Magnetic moments of Sr3Mn2P4 (C2/c)

The starting structure is that of Sr3Ga2P4 (C2/c), with Ga replaced by Mn.

Method
VASP relaxed the atoms and the lattice in PBE, with PBE PAW potentials (P, Mn_pv, Sr_sv), a 520 eV cutoff, Gaussian smearing of 0.1 eV and 4×4×4 k-points along the computed cell's own vectors. The spins are collinear and spin–orbit coupling is left out, so no moment has an orbital part. An atom's moment is the part within a sphere round it, so the atoms' moments needn't add up to the cell's. In a test, such moments on V to Ni lay typically 0.2 to 0.4 μB from measured ordered moments. In a test, a search of spin orders like the one below ended with antiparallel spins for three in four known antiferromagnets, and with parallel ones for seven in eight ferromagnets.

Computing times, on virtual CPUs of a shared Intel Xeon server
Method | k-points | Work | Runs | Total CPU time
PBE (VASP) | 4×4×4 | 1 cell of 18 atoms, relaxed | 16 | 16 h
A total includes any relaxation, mostly from another method's geometry, and further runs for band edges, spin states, other properties or references, whose cells and meshes can differ.

The PBE formation energy is against the pure elements, each relaxed by the same method, and has no fitted corrections. In a test on known compounds, such values lay typically 0.05 eV per atom from measured enthalpies, and over 0.18 in one case of ten. It doesn't show whether the crystal is stable against other compounds.

Results
Property | Method and value
Net spin moment of the 18-atom cell | PBE gives 0.02 μB
Formation energy | PBE gives −0.824 eV/atom
Volume | PBE gives 23.64 Å³ per atom

In PBE the state given has antiparallel spins that cancel, and no gap or one of under 0.1 eV. Its spins started with sizes of 4 μB on Mn. The crystal was first relaxed from a start with parallel spins, and two other patterns of signs were then tried at that geometry. The lower lay 120 meV per atom of Mn below the first state, so it was relaxed in its turn and is the one given. The first had parallel spins, with a net moment of 4.60 μB for this cell. An order that wasn't tried may lie lower. The relaxation kept the symmetry of the atoms and their starting spins. Any distortions of under 0.02 Å were then averaged out.

Structure
The crystal is monoclinic (C2/c). Its 18-atom cell in extended XYZ format, in Å:
18
Lattice="6.2666 -5.0147 -0.5454 6.2666 5.0147 -0.5454 -0.5887 0 6.8214" pbc="T T T"
P 4.214 -3.108 6.156
P 7.437 -3.108 2.985
P 7.731 3.108 -0.426
P 4.508 3.108 2.745
P 8.143 0.574 3.467
P 3.507 0.574 5.674
P 3.801 -0.574 2.264
P 8.438 -0.574 0.056
Mn 8.297 1.27 5.634
Mn 3.353 1.27 3.507
Mn 3.647 -1.27 0.096
Mn 8.592 -1.27 2.224
Sr 10.597 1.286 1.796
Sr 1.642 1.286 0.524
Sr 1.348 -1.286 3.934
Sr 10.302 -1.286 5.207
Sr 5.825 -0.985 4.571
Sr 6.119 0.985 1.16

Spin moments in μB, in the same order of atoms:
PBE: 0.02 0.02 −0.02 −0.02 0.01 0.01 −0.01 −0.01 2.39 2.39 −2.38 −2.38 0.00 0.00 0.00 0.00 0.01 −0.01